Relaxed structures from a DFT study of interstitial Cr in AlSb (F-43m)

They can include metastable forms and reference structures, such as a clean host or a free molecule. Learned potentials proposed many of the starting structures, and made any amorphous part.

A periodic cell (Al27CrSb27, charge +4, atomic moments summing to 2.3 μB), relaxed in r2SCAN+rVV10:
55
Lattice="9.2372 0 -9.2372 0 9.2372 -9.2372 9.2372 9.2372 0" pbc="T T T"
Sb 10.811 10.795 -16.906
Sb 13.871 13.845 -16.946
Sb 16.919 16.892 -16.921
Al 9.239 6.17 -15.355
Al 15.391 12.326 -15.392
Al 12.297 9.241 -15.349
Sb 13.873 10.775 -13.863
Sb 10.751 13.828 -13.881
Sb 13.886 16.95 -13.913
Sb 10.769 7.692 -13.834
Sb 7.691 10.789 -13.803
Sb 16.921 13.845 -13.849
Al 9.248 3.098 -12.303
Al 6.214 6.182 -12.303
Al 12.3 6.162 -12.302
Al 9.234 9.234 -12.304
Al 15.374 9.232 -12.305
Al 12.309 12.267 -12.309
Cr 12.323 15.465 -12.29
Sb 10.765 4.625 -10.77
Sb 13.847 7.686 -10.788
Sb 10.761 10.77 -10.768
Sb 16.92 10.783 -10.812
Sb 7.691 13.838 -10.763
Sb 7.685 7.717 -10.747
Sb 4.625 10.782 -10.748
Sb 13.859 13.817 -10.728
Sb 10.706 16.954 -10.712
Al 15.375 6.17 -9.256
Al 12.311 9.228 -9.256
Al 6.228 3.03 -9.152
Al 12.301 3.103 -9.243
Al 9.236 6.168 -9.241
Al 6.155 9.266 -9.201
Al 9.23 12.319 -9.223
Al 9.147 0.114 -9.128
Al 3.077 6.18 -9.132
Sb 7.684 4.669 -7.685
Sb 4.625 7.728 -7.664
Sb 10.753 7.715 -7.712
Sb 7.695 10.791 -7.688
Sb 13.793 10.79 -7.709
Sb 10.747 13.853 -7.676
Al 6.228 0.121 -6.238
Al 9.157 3.043 -6.207
Al 12.303 6.165 -6.241
Al 9.222 9.258 -6.164
Al 3.071 3.103 -6.13
Al 6.125 6.166 -6.122
Sb 4.599 4.621 -4.601
Sb 7.689 7.709 -4.635
Sb 10.754 10.78 -4.627
Al 3.067 0.076 -3.056
Al 6.126 3.102 -3.066
Al 9.16 6.178 -3.067

A periodic cell (Al27CrSb27, charge +4, atomic moments summing to 3.3 μB), relaxed in r2SCAN+rVV10:
55
Lattice="9.2372 0 -9.2372 0 9.2372 -9.2372 9.2372 9.2372 0" pbc="T T T"
Sb 10.759 10.766 -16.959
Sb 13.852 13.84 -16.947
Sb 16.94 16.923 -16.946
Al 9.242 6.19 -15.417
Al 12.295 9.286 -15.414
Al 15.414 18.459 -15.413
Sb 10.796 7.689 -13.863
Sb 7.681 10.76 -13.853
Sb 13.855 10.85 -13.857
Sb 10.791 13.842 -13.863
Cr 13.854 13.844 -13.861
Sb 16.922 13.842 -13.852
Sb 13.853 16.85 -13.859
Al 9.241 9.243 -12.358
Al 15.419 9.285 -12.296
Al 12.299 18.459 -12.298
Al 6.242 6.22 -12.214
Al 12.228 12.282 -12.209
Sb 10.789 4.614 -10.8
Sb 13.864 7.693 -10.801
Sb 4.627 10.761 -10.801
Sb 16.951 10.77 -10.753
Sb 7.698 13.837 -10.787
Sb 13.859 13.844 -10.764
Sb 10.772 16.923 -10.766
Sb 7.754 7.736 -10.717
Sb 10.73 10.713 -10.733
Al 6.177 3.064 -9.213
Al 9.239 6.113 -9.236
Al 3.057 6.187 -9.219
Al 6.114 9.244 -9.233
Al 12.358 9.245 -9.241
Al 9.238 12.347 -9.236
Al 9.236 18.469 -9.239
Sb 10.722 7.735 -7.756
Sb 7.686 4.615 -7.676
Sb 4.61 7.692 -7.673
Sb 7.744 10.711 -7.744
Sb 13.848 10.761 -7.675
Sb 10.778 13.839 -7.687
Al 12.233 6.219 -6.26
Al 6.252 12.28 -6.263
Al 9.23 3.06 -6.177
Al 3.083 3.096 -6.15
Al 6.145 6.172 -6.144
Al 9.236 9.243 -6.118
Sb 4.619 4.605 -4.619
Sb 7.679 7.69 -4.613
Sb 10.794 10.76 -4.623
Al 0.008 3.061 -3.061
Al 6.156 3.096 -3.088
Al 3.093 6.172 -3.093
Al 9.233 6.19 -3.058
Al 3.061 3.062 -0.024
Al 6.181 6.187 -0.019

A periodic cell (Al27CrSb27, charge +2, atomic moments summing to 3.3 μB), relaxed in r2SCAN+rVV10:
55
Lattice="9.2372 0 -9.2372 0 9.2372 -9.2372 9.2372 9.2372 0" pbc="T T T"
Al 15.413 15.42 -18.446
Sb 10.773 10.768 -16.925
Sb 13.858 13.853 -16.884
Sb 16.919 16.974 -16.922
Al 9.259 12.324 -15.402
Al 18.434 15.418 -15.41
Sb 16.86 13.853 -13.86
Sb 10.75 7.671 -13.846
Sb 13.843 10.722 -13.845
Sb 7.699 10.823 -13.841
Sb 10.829 13.853 -13.831
Cr 13.849 13.858 -13.845
Sb 13.844 17.012 -13.844
Al 12.305 6.156 -12.306
Al 6.184 6.283 -12.257
Al 9.22 9.245 -12.349
Al 18.432 12.325 -12.289
Al 9.259 15.421 -12.28
Al 12.261 12.208 -12.249
Sb 10.763 4.622 -10.773
Sb 13.846 7.675 -10.758
Sb 4.616 10.822 -10.765
Sb 16.922 10.768 -10.764
Sb 7.696 13.868 -10.767
Sb 13.832 13.855 -10.809
Sb 10.775 16.972 -10.766
Sb 7.727 7.749 -10.72
Sb 10.725 10.725 -10.729
Al 9.228 0.012 -9.226
Al 6.166 3.086 -9.244
Al 12.287 3.087 -9.212
Al 9.225 6.13 -9.226
Al 6.098 9.248 -9.228
Al 12.348 9.246 -9.224
Al 9.227 12.341 -9.228
Al 12.28 15.418 -9.242
Sb 7.688 4.619 -7.68
Sb 4.61 7.672 -7.693
Sb 10.726 7.744 -7.73
Sb 7.726 10.727 -7.729
Sb 13.836 10.82 -7.692
Sb 10.758 13.865 -7.687
Al 6.168 0.064 -6.167
Al 12.271 6.279 -6.196
Al 3.043 9.202 -6.169
Al 6.191 12.205 -6.204
Al 3.069 3.113 -6.144
Al 6.152 6.155 -6.144
Al 9.231 9.245 -6.107
Sb 4.608 4.635 -4.608
Sb 7.704 7.673 -4.607
Sb 10.752 10.825 -4.615
Al 3.044 0.065 -3.05
Al 6.15 3.115 -3.072
Al 6.175 9.205 -3.046

A periodic cell (Al27CrSb27, atomic moments summing to 3.5 μB), relaxed in r2SCAN+rVV10:
55
Lattice="9.2372 0 -9.2372 0 9.2372 -9.2372 9.2372 9.2372 0" pbc="T T T"
Sb 10.769 10.778 -16.946
Sb 13.862 13.861 -16.92
Sb 16.946 16.948 -16.934
Al 6.17 9.236 -15.395
Al 12.311 9.25 -15.401
Al 9.248 12.313 -15.394
Sb 10.786 7.694 -13.87
Sb 7.701 10.788 -13.853
Sb 13.855 10.81 -13.855
Sb 16.993 13.878 -13.873
Sb 13.84 16.962 -13.866
Sb 10.797 13.861 -13.847
Cr 13.888 13.887 -13.836
Al 3.075 9.236 -12.303
Al 9.227 9.21 -12.345
Al 15.4 9.244 -12.312
Al 9.246 15.4 -12.297
Al 15.4 15.382 -12.311
Al 12.279 12.279 -12.231
Sb 10.788 4.614 -10.784
Sb 7.686 7.69 -10.788
Sb 13.863 7.691 -10.779
Sb 10.744 10.732 -10.76
Sb 4.621 10.788 -10.778
Sb 16.93 10.799 -10.781
Sb 7.706 13.857 -10.771
Sb 10.776 16.948 -10.763
Sb 13.834 13.879 -10.722
Al 9.218 6.129 -9.259
Al 6.151 3.074 -9.225
Al 6.126 9.21 -9.249
Al 12.336 9.228 -9.238
Al 18.461 9.245 -9.249
Al 3.08 12.312 -9.232
Al 9.235 12.309 -9.237
Al 6.179 15.399 -9.23
Al 12.284 15.39 -9.217
Sb 7.695 4.615 -7.686
Sb 4.603 7.694 -7.689
Sb 10.736 7.712 -7.739
Sb 7.71 10.732 -7.732
Sb 13.858 10.766 -7.69
Sb 10.771 13.839 -7.7
Al 6.154 6.16 -6.156
Al 12.268 6.208 -6.208
Al 6.245 12.283 -6.196
Al 12.314 12.307 -6.162
Al 9.255 15.391 -6.188
Al 9.234 9.229 -6.142
Sb 4.619 4.61 -4.629
Sb 7.697 7.693 -4.61
Sb 10.784 10.764 -4.62
Al 6.163 3.087 -3.077
Al 3.086 6.155 -3.089
Al 9.25 12.307 -3.087

A periodic cell (Al27CrSb27, charge -2), relaxed in r2SCAN+rVV10:
55
Lattice="9.2372 0 -9.2372 0 9.2372 -9.2372 9.2372 9.2372 0" pbc="T T T"
Al 12.339 12.368 -18.377
Al 15.417 15.319 -18.373
Sb 10.817 10.742 -16.896
Sb 16.932 16.973 -16.928
Sb 13.865 13.894 -16.797
Al 9.342 12.369 -15.368
Al 14.888 12.239 -14.896
Sb 10.668 7.576 -13.851
Sb 7.75 10.842 -13.855
Sb 16.792 13.88 -13.868
Cr 13.859 14.224 -13.851
Sb 13.862 17.114 -13.851
Sb 13.86 10.069 -13.84
Sb 10.922 13.895 -13.841
Al 12.81 12.24 -12.799
Al 6.152 6.298 -12.322
Al 9.309 9.303 -12.298
Al 6.183 12.344 -12.293
Al 18.371 12.356 -12.342
Al 9.339 15.322 -12.298
Sb 10.934 10.94 -10.939
Sb 13.853 13.883 -10.904
Sb 7.712 7.795 -10.766
Sb 16.904 10.726 -10.812
Sb 10.786 16.973 -10.782
Sb 10.737 4.583 -10.748
Sb 13.843 7.57 -10.67
Sb 4.619 10.841 -10.729
Sb 7.74 13.857 -10.737
Al 12.297 9.304 -9.314
Al 15.379 12.352 -9.336
Al 12.296 15.316 -9.337
Al 9.245 0.017 -9.232
Al 9.236 6.203 -9.241
Al 6.18 9.305 -9.17
Al 9.232 12.196 -9.241
Sb 4.627 7.581 -7.807
Sb 7.734 4.582 -7.734
Sb 10.758 7.8 -7.72
Sb 13.855 10.834 -7.748
Sb 10.732 13.85 -7.743
Sb 7.535 10.939 -7.54
Al 2.973 8.944 -6.264
Al 6.181 0.098 -6.176
Al 6.177 6.114 -6.184
Al 12.324 6.315 -6.152
Al 9.162 9.304 -6.183
Al 12.29 12.338 -6.187
Al 9.134 15.312 -6.178
Sb 4.616 4.605 -4.623
Sb 7.806 7.571 -4.635
Sb 10.726 10.835 -4.623
Al 3.06 0.099 -3.061
Al 3.055 6.114 -3.063
Al 6.275 8.923 -2.966

A periodic cell (Al27CrSb27, charge -2, atomic moments summing to 2.6 μB), relaxed in r2SCAN+rVV10:
55
Lattice="9.2372 0 -9.2372 0 9.2372 -9.2372 9.2372 9.2372 0" pbc="T T T"
Al 12.308 12.34 -18.408
Sb 10.804 10.721 -16.91
Sb 16.929 16.933 -16.919
Sb 13.792 13.885 -16.8
Al 9.319 12.341 -15.39
Al 14.975 12.258 -14.956
Sb 10.683 7.572 -13.852
Sb 13.863 10.157 -13.85
Sb 7.749 10.825 -13.856
Sb 10.894 13.9 -13.897
Cr 13.869 14.364 -13.863
Sb 13.856 17.172 -13.851
Sb 16.831 13.879 -13.804
Al 12.752 12.267 -12.759
Al 6.226 6.356 -12.277
Al 9.342 9.317 -12.312
Al 6.179 12.32 -12.295
Al 18.393 12.32 -12.318
Al 9.326 15.295 -12.296
Sb 10.94 10.963 -10.936
Sb 13.929 13.876 -10.896
Sb 10.736 4.586 -10.755
Sb 16.907 10.705 -10.795
Sb 10.785 16.939 -10.785
Sb 13.847 7.552 -10.663
Sb 7.752 7.86 -10.729
Sb 4.61 10.819 -10.735
Sb 7.729 13.837 -10.74
Al 12.297 15.274 -9.351
Al 12.314 9.314 -9.336
Al 15.405 12.328 -9.301
Al 9.234 6.196 -9.243
Al 9.237 12.2 -9.241
Al 9.241 18.44 -9.23
Al 6.159 9.311 -9.148
Al 6.177 15.276 -9.125
Sb 4.623 7.558 -7.815
Sb 10.71 7.867 -7.76
Sb 7.733 4.589 -7.725
Sb 13.861 10.815 -7.738
Sb 10.745 13.836 -7.739
Sb 7.532 10.959 -7.548
Al 2.984 8.947 -6.267
Al 6.202 0.083 -6.187
Al 6.169 6.108 -6.178
Al 12.247 6.383 -6.201
Al 9.128 9.317 -6.162
Al 12.293 12.318 -6.181
Al 9.153 15.286 -6.175
Sb 4.618 4.591 -4.621
Sb 7.791 7.565 -4.626
Sb 10.726 10.82 -4.621
Al 3.03 0.086 -3.051
Al 3.062 6.106 -3.066
Al 6.256 8.93 -2.968

A periodic cell (Al27CrSb27, charge -2, atomic moments summing to 3.2 μB), relaxed in r2SCAN+rVV10:
55
Lattice="9.2372 0 -9.2372 0 9.2372 -9.2372 9.2372 9.2372 0" pbc="T T T"
Al 12.317 12.337 -18.417
Sb 10.796 10.725 -16.913
Sb 16.939 16.908 -16.927
Sb 13.803 13.893 -16.829
Al 9.293 12.337 -15.388
Al 14.98 12.319 -14.963
Sb 10.684 7.583 -13.855
Sb 7.739 10.809 -13.855
Sb 10.887 13.888 -13.901
Cr 13.862 14.432 -13.876
Sb 13.823 17.131 -13.885
Sb 13.867 10.227 -13.846
Sb 16.874 13.874 -13.807
Al 12.765 12.326 -12.733
Al 9.343 9.318 -12.307
Al 6.174 12.32 -12.297
Al 18.431 12.312 -12.318
Al 9.307 15.279 -12.295
Al 6.245 6.307 -12.233
Sb 10.94 10.97 -10.944
Sb 16.919 10.714 -10.795
Sb 13.909 13.881 -10.839
Sb 10.784 16.908 -10.77
Sb 10.743 4.595 -10.748
Sb 13.845 7.578 -10.68
Sb 7.747 7.868 -10.732
Sb 4.614 10.81 -10.732
Sb 7.739 13.814 -10.735
Al 9.214 6.191 -9.259
Al 12.309 9.327 -9.346
Al 15.397 12.315 -9.281
Al 12.298 15.272 -9.292
Al 9.235 12.137 -9.243
Al 6.177 15.281 -9.169
Al 9.239 18.434 -9.233
Al 6.165 9.316 -9.137
Sb 4.619 7.587 -7.788
Sb 10.674 7.885 -7.8
Sb 7.728 4.595 -7.729
Sb 13.865 10.79 -7.725
Sb 10.738 13.797 -7.736
Sb 7.533 10.968 -7.542
Al 12.182 6.346 -6.287
Al 6.207 0.051 -6.188
Al 6.171 6.12 -6.175
Al 2.996 8.988 -6.238
Al 9.127 9.327 -6.167
Al 12.305 12.306 -6.172
Al 9.18 15.27 -6.178
Sb 4.618 4.599 -4.62
Sb 7.796 7.577 -4.627
Sb 10.751 10.789 -4.613
Al 3.062 6.118 -3.067
Al 3.046 0.051 -3.03
Al 6.25 8.963 -2.987

A periodic cell (Al27CrSb27, charge -4, atomic moments summing to 2.6 μB), relaxed in r2SCAN+rVV10:
55
Lattice="9.2372 0 -9.2372 0 9.2372 -9.2372 9.2372 9.2372 0" pbc="T T T"
Sb 13.958 13.721 -16.988
Sb 16.93 16.913 -16.936
Sb 10.782 10.829 -16.844
Al 9.724 12.466 -14.905
Sb 10.781 7.724 -13.863
Sb 7.752 10.844 -13.87
Sb 16.973 13.791 -13.865
Sb 14.058 16.969 -13.924
Sb 13.663 10.994 -13.8
Al 11.531 12.816 -12.93
Al 15.223 9.368 -12.362
Cr 12.004 15.325 -12.353
Al 9.212 9.246 -12.278
Al 6.095 12.186 -12.294
Al 15.397 15.313 -12.292
Al 12.33 18.161 -12.263
Al 9.341 15.168 -12.015
Sb 10.742 11.005 -10.973
Sb 13.737 13.721 -10.92
Sb 10.791 4.531 -10.795
Sb 7.728 7.621 -10.754
Sb 13.83 7.713 -10.82
Sb 4.61 10.579 -10.766
Sb 16.828 10.843 -10.749
Sb 7.602 13.698 -10.671
Sb 10.652 17.011 -10.522
Al 12.33 9.471 -9.526
Al 15.368 6.154 -9.258
Al 3.101 12.194 -9.264
Al 12.351 15.346 -9.288
Al 6.198 3.297 -9.161
Al 9.319 6.115 -9.187
Al 9.135 0.142 -9.117
Al 6.228 9.171 -9.142
Al 9.19 12.155 -9.146
Sb 10.975 7.862 -7.996
Sb 13.888 10.825 -7.781
Sb 10.787 13.792 -7.717
Sb 4.652 7.605 -7.647
Sb 7.898 4.556 -7.509
Sb 7.864 10.505 -7.482
Al 12.61 6.335 -6.444
Al 6.249 0.089 -6.214
Al 3.171 9.255 -6.159
Al 9.27 15.36 -6.164
Al 6.252 6.129 -6.056
Al 6.219 12.151 -6.139
Al 12.285 12.198 -6.144
Al 9.442 8.678 -5.941
Sb 10.327 5.98 -5.277
Sb 4.602 4.54 -4.62
Sb 10.831 10.561 -4.576
Sb 7.596 7.656 -4.294
Al 3.064 6.122 -3.101
Al 9.264 12.181 -3.105

A periodic cell (Al27CrSb27, charge -3, atomic moments summing to 2.9 μB), relaxed in r2SCAN+rVV10:
55
Lattice="9.2372 0 -9.2372 0 9.2372 -9.2372 9.2372 9.2372 0" pbc="T T T"
Sb 13.964 13.722 -16.988
Sb 10.775 10.792 -16.875
Sb 16.905 16.936 -16.935
Al 9.69 12.378 -14.934
Sb 7.734 10.802 -13.854
Sb 16.972 13.795 -13.86
Sb 14.052 16.941 -13.885
Sb 10.777 7.714 -13.844
Sb 13.645 10.984 -13.819
Al 11.474 12.773 -12.924
Cr 12.042 15.334 -12.616
Al 15.211 9.368 -12.369
Al 9.211 9.233 -12.261
Al 6.15 12.222 -12.265
Al 12.331 18.257 -12.257
Al 6.197 6.068 -12.249
Al 9.399 15.193 -12.066
Sb 10.724 10.979 -10.924
Sb 13.681 13.757 -10.935
Sb 10.802 4.534 -10.784
Sb 13.833 7.717 -10.817
Sb 16.832 10.837 -10.779
Sb 7.755 7.613 -10.716
Sb 4.654 10.613 -10.742
Sb 7.672 13.744 -10.656
Sb 10.739 16.993 -10.554
Al 12.336 9.454 -9.501
Al 3.103 12.202 -9.253
Al 9.138 0.12 -9.176
Al 6.18 3.287 -9.221
Al 3.137 6.118 -9.209
Al 9.335 6.099 -9.161
Al 6.241 9.157 -9.133
Al 9.198 12.164 -9.11
Sb 10.991 7.843 -7.959
Sb 13.865 10.854 -7.782
Sb 10.77 13.815 -7.672
Sb 4.688 7.605 -7.605
Sb 7.861 4.529 -7.54
Sb 7.849 10.522 -7.476
Al 12.596 6.292 -6.401
Al 6.196 0.113 -6.225
Al 3.141 9.236 -6.155
Al 0.006 6.156 -6.15
Al 6.211 12.159 -6.126
Al 12.293 12.232 -6.128
Al 6.272 6.11 -6.033
Al 9.413 8.723 -5.975
Sb 10.228 5.894 -5.378
Sb 4.62 4.541 -4.588
Sb 10.815 10.585 -4.59
Sb 7.613 7.673 -4.307
Al 3.069 6.121 -3.087
Al 9.27 12.205 -3.098
Al 6.138 6.158 -0.021

A periodic cell (Al27CrSb27, charge -1, atomic moments summing to 3.1 μB), relaxed in r2SCAN+rVV10:
55
Lattice="9.2372 0 -9.2372 0 9.2372 -9.2372 9.2372 9.2372 0" pbc="T T T"
Al 12.328 12.323 -18.463
Sb 10.78 10.792 -16.929
Sb 13.888 13.872 -16.947
Sb 16.939 16.953 -16.939
Al 12.323 9.251 -15.387
Al 9.254 12.324 -15.377
Al 12.341 15.42 -15.368
Sb 10.78 7.689 -13.871
Sb 7.706 10.784 -13.861
Sb 13.859 10.838 -13.856
Cr 13.861 13.893 -13.859
Sb 16.95 13.864 -13.882
Sb 10.768 13.876 -13.823
Sb 13.86 17.032 -13.849
Al 9.219 9.203 -12.339
Al 15.391 9.248 -12.323
Al 6.169 12.311 -12.308
Al 12.25 12.282 -12.251
Al 9.246 15.39 -12.291
Al 15.364 15.401 -12.349
Sb 10.777 4.606 -10.782
Sb 7.681 7.666 -10.793
Sb 13.871 7.687 -10.782
Sb 10.752 10.714 -10.755
Sb 4.609 10.786 -10.775
Sb 16.931 10.789 -10.779
Sb 7.712 13.851 -10.769
Sb 13.827 13.869 -10.757
Sb 10.774 16.954 -10.768
Al 6.13 9.204 -9.261
Al 9.239 0.009 -9.235
Al 9.237 6.141 -9.239
Al 12.342 9.206 -9.222
Al 9.239 12.295 -9.239
Al 15.382 12.323 -9.246
Al 6.184 15.385 -9.236
Al 12.292 15.386 -9.234
Sb 7.698 4.607 -7.692
Sb 4.605 7.69 -7.692
Sb 10.787 7.675 -7.69
Sb 7.72 10.713 -7.731
Sb 13.859 10.787 -7.705
Sb 10.765 13.848 -7.705
Al 6.165 0.015 -6.168
Al 6.16 6.155 -6.156
Al 6.228 12.277 -6.229
Al 12.311 12.315 -6.163
Al 9.232 15.386 -6.18
Al 9.252 9.206 -6.139
Sb 4.625 4.608 -4.619
Sb 7.697 7.689 -4.603
Sb 10.766 10.786 -4.619
Al 3.062 0.016 -3.076
Al 3.081 6.151 -3.083
Al 9.225 12.318 -3.096

A periodic cell (Al27CrSb27, charge -1, atomic moments summing to 3.7 μB), relaxed in r2SCAN+rVV10:
55
Lattice="9.2372 0 -9.2372 0 9.2372 -9.2372 9.2372 9.2372 0" pbc="T T T"
Sb 10.777 10.787 -16.932
Sb 13.877 13.861 -16.933
Sb 16.948 16.946 -16.943
Al 12.327 9.252 -15.385
Al 9.243 12.32 -15.381
Al 15.398 18.462 -15.394
Sb 10.78 7.706 -13.869
Sb 7.697 10.777 -13.863
Sb 13.858 10.828 -13.856
Sb 16.999 13.876 -13.891
Sb 13.84 16.958 -13.865
Sb 10.782 13.859 -13.832
Cr 13.886 13.87 -13.838
Al 12.315 6.168 -12.318
Al 3.08 9.228 -12.308
Al 9.22 9.211 -12.335
Al 15.385 9.247 -12.328
Al 6.159 12.315 -12.316
Al 9.23 15.394 -12.302
Al 15.398 15.362 -12.316
Al 12.283 12.282 -12.241
Sb 10.784 4.614 -10.777
Sb 7.681 7.679 -10.797
Sb 13.857 7.71 -10.775
Sb 10.734 10.731 -10.751
Sb 4.615 10.779 -10.773
Sb 16.925 10.801 -10.788
Sb 7.704 13.852 -10.77
Sb 10.768 16.944 -10.763
Sb 13.821 13.882 -10.717
Al 9.222 6.137 -9.253
Al 6.141 9.21 -9.254
Al 9.228 0.019 -9.247
Al 12.319 9.23 -9.229
Al 3.091 12.319 -9.23
Al 9.238 12.297 -9.236
Al 15.379 12.319 -9.23
Al 6.172 15.398 -9.245
Al 12.288 15.392 -9.211
Sb 7.699 4.614 -7.691
Sb 4.606 7.708 -7.693
Sb 10.754 7.699 -7.717
Sb 7.728 10.73 -7.741
Sb 13.861 10.765 -7.693
Sb 10.774 13.84 -7.699
Al 6.16 6.17 -6.161
Al 12.282 6.166 -6.193
Al 9.245 9.23 -6.154
Al 6.234 12.281 -6.199
Al 12.32 12.307 -6.157
Al 9.261 15.39 -6.188
Sb 4.62 4.63 -4.622
Sb 7.703 7.707 -4.615
Sb 10.785 10.764 -4.615
Al 9.248 12.316 -3.096

A periodic cell (Al27CrSb27, charge +1, atomic moments summing to 3.8 μB), relaxed in r2SCAN+rVV10:
55
Lattice="9.2372 0 -9.2372 0 9.2372 -9.2372 9.2372 9.2372 0" pbc="T T T"
Al 9.233 9.245 -18.46
Al 15.402 15.413 -18.461
Sb 10.773 10.78 -16.925
Sb 13.84 13.87 -16.924
Sb 16.927 16.953 -16.924
Al 12.295 9.229 -15.394
Al 18.453 15.405 -15.397
Sb 10.774 13.867 -13.851
Sb 10.764 7.692 -13.849
Sb 7.681 10.796 -13.847
Sb 13.846 10.777 -13.846
Cr 13.855 13.905 -13.833
Sb 16.906 13.868 -13.839
Sb 13.845 16.944 -13.846
Al 12.308 6.162 -12.307
Al 9.229 9.247 -12.34
Al 15.399 9.236 -12.29
Al 12.259 12.264 -12.261
Al 18.457 12.312 -12.299
Al 9.238 15.414 -12.292
Al 6.213 6.242 -12.236
Sb 10.767 4.623 -10.775
Sb 13.847 7.698 -10.767
Sb 4.608 10.796 -10.777
Sb 16.93 10.779 -10.761
Sb 7.69 13.87 -10.769
Sb 13.852 13.867 -10.776
Sb 10.771 16.954 -10.762
Sb 7.733 7.756 -10.716
Sb 10.74 10.753 -10.742
Al 6.157 3.072 -9.229
Al 12.296 3.076 -9.231
Al 9.226 6.129 -9.224
Al 6.11 9.249 -9.222
Al 12.335 9.245 -9.228
Al 9.226 12.341 -9.23
Al 12.295 15.407 -9.231
Sb 7.68 4.62 -7.682
Sb 4.607 7.691 -7.684
Sb 10.722 7.748 -7.727
Sb 7.712 10.755 -7.716
Sb 13.84 10.797 -7.682
Sb 10.764 13.865 -7.688
Al 6.155 0.015 -6.158
Al 9.231 3.073 -6.16
Al 12.246 6.228 -6.211
Al 6.187 12.265 -6.2
Al 3.068 3.098 -6.146
Al 6.149 6.161 -6.142
Al 9.219 9.247 -6.117
Sb 4.608 4.63 -4.608
Sb 7.686 7.697 -4.602
Sb 10.768 10.797 -4.612
Al 3.058 0.016 -3.064
Al 6.15 3.098 -3.07

A periodic cell (Al27CrSb27, charge +3, atomic moments summing to 2.8 μB), relaxed in r2SCAN+rVV10:
55
Lattice="9.2372 0 -9.2372 0 9.2372 -9.2372 9.2372 9.2372 0" pbc="T T T"
Sb 10.814 10.786 -16.909
Sb 13.847 13.853 -16.929
Sb 16.922 16.881 -16.927
Al 9.254 6.168 -15.359
Al 12.311 9.227 -15.358
Al 15.382 12.333 -15.387
Sb 13.857 10.782 -13.858
Sb 10.755 13.829 -13.856
Sb 16.924 13.857 -13.854
Sb 13.895 16.951 -13.914
Sb 10.776 7.697 -13.832
Sb 7.704 10.787 -13.798
Al 9.244 3.102 -12.304
Al 6.206 6.172 -12.281
Al 12.303 6.155 -12.307
Al 9.249 9.228 -12.297
Al 15.358 9.226 -12.314
Al 12.305 12.273 -12.309
Cr 12.331 15.504 -12.276
Sb 10.768 4.624 -10.771
Sb 13.832 7.692 -10.781
Sb 4.623 10.775 -10.752
Sb 10.755 10.784 -10.757
Sb 16.911 10.78 -10.815
Sb 13.866 13.805 -10.751
Sb 7.683 13.854 -10.761
Sb 7.691 7.724 -10.746
Sb 10.697 16.954 -10.717
Al 15.357 6.165 -9.254
Al 12.298 9.226 -9.258
Al 12.305 3.101 -9.246
Al 3.092 6.175 -9.168
Al 9.241 6.167 -9.247
Al 6.165 9.264 -9.207
Al 9.225 12.331 -9.228
Al 9.146 0.103 -9.132
Al 6.221 3.032 -9.146
Sb 7.692 4.669 -7.681
Sb 4.627 7.723 -7.679
Sb 10.746 7.722 -7.701
Sb 7.688 10.809 -7.684
Sb 13.796 10.774 -7.697
Sb 10.762 13.856 -7.691
Al 6.24 0.1 -6.225
Al 9.174 3.046 -6.203
Al 12.285 6.173 -6.213
Al 9.211 9.257 -6.167
Al 3.07 3.101 -6.13
Al 6.13 6.168 -6.129
Sb 4.604 4.624 -4.605
Sb 7.68 7.721 -4.627
Sb 10.752 10.771 -4.623
Al 3.073 0.051 -3.064
Al 6.131 3.102 -3.071
Al 9.167 6.17 -3.089

A periodic cell (Al27CrSb27, charge +3, atomic moments summing to 3.8 μB), relaxed in r2SCAN+rVV10:
55
Lattice="9.2372 0 -9.2372 0 9.2372 -9.2372 9.2372 9.2372 0" pbc="T T T"
Sb 10.807 10.785 -16.908
Sb 13.849 13.849 -16.929
Sb 16.924 16.899 -16.924
Al 9.241 6.17 -15.371
Al 12.313 9.235 -15.369
Al 15.387 12.339 -15.388
Sb 13.856 10.772 -13.856
Sb 10.745 13.814 -13.869
Sb 13.913 16.982 -13.921
Sb 10.77 7.689 -13.838
Sb 7.703 10.786 -13.805
Sb 16.926 13.848 -13.848
Al 9.241 3.1 -12.312
Al 6.17 6.18 -12.315
Al 12.303 6.165 -12.308
Al 9.24 9.236 -12.296
Al 15.369 9.235 -12.313
Al 12.307 12.292 -12.307
Cr 12.328 15.491 -12.281
Sb 10.767 4.615 -10.769
Sb 7.681 7.7 -10.759
Sb 13.835 7.687 -10.775
Sb 4.611 10.764 -10.762
Sb 10.756 10.774 -10.756
Sb 16.91 10.782 -10.806
Sb 7.684 13.849 -10.763
Sb 13.875 13.799 -10.735
Sb 10.692 16.986 -10.699
Al 6.205 3.051 -9.168
Al 12.311 3.103 -9.242
Al 3.06 6.185 -9.202
Al 9.238 6.179 -9.242
Al 15.369 6.172 -9.242
Al 12.298 9.236 -9.243
Al 6.156 9.263 -9.218
Al 9.223 12.337 -9.224
Al 9.152 0.11 -9.148
Sb 7.69 4.656 -7.682
Sb 4.617 7.703 -7.689
Sb 10.757 7.701 -7.687
Sb 7.686 10.787 -7.686
Sb 13.807 10.78 -7.7
Sb 10.765 13.847 -7.686
Al 6.226 0.108 -6.22
Al 9.182 3.057 -6.194
Al 12.313 6.18 -6.176
Al 9.219 9.261 -6.157
Al 3.064 3.1 -6.134
Al 6.134 6.179 -6.133
Sb 4.604 4.615 -4.606
Sb 7.69 7.702 -4.617
Sb 10.764 10.761 -4.611
Al 3.071 0.027 -3.068
Al 6.133 3.103 -3.062
Al 9.202 6.18 -3.062
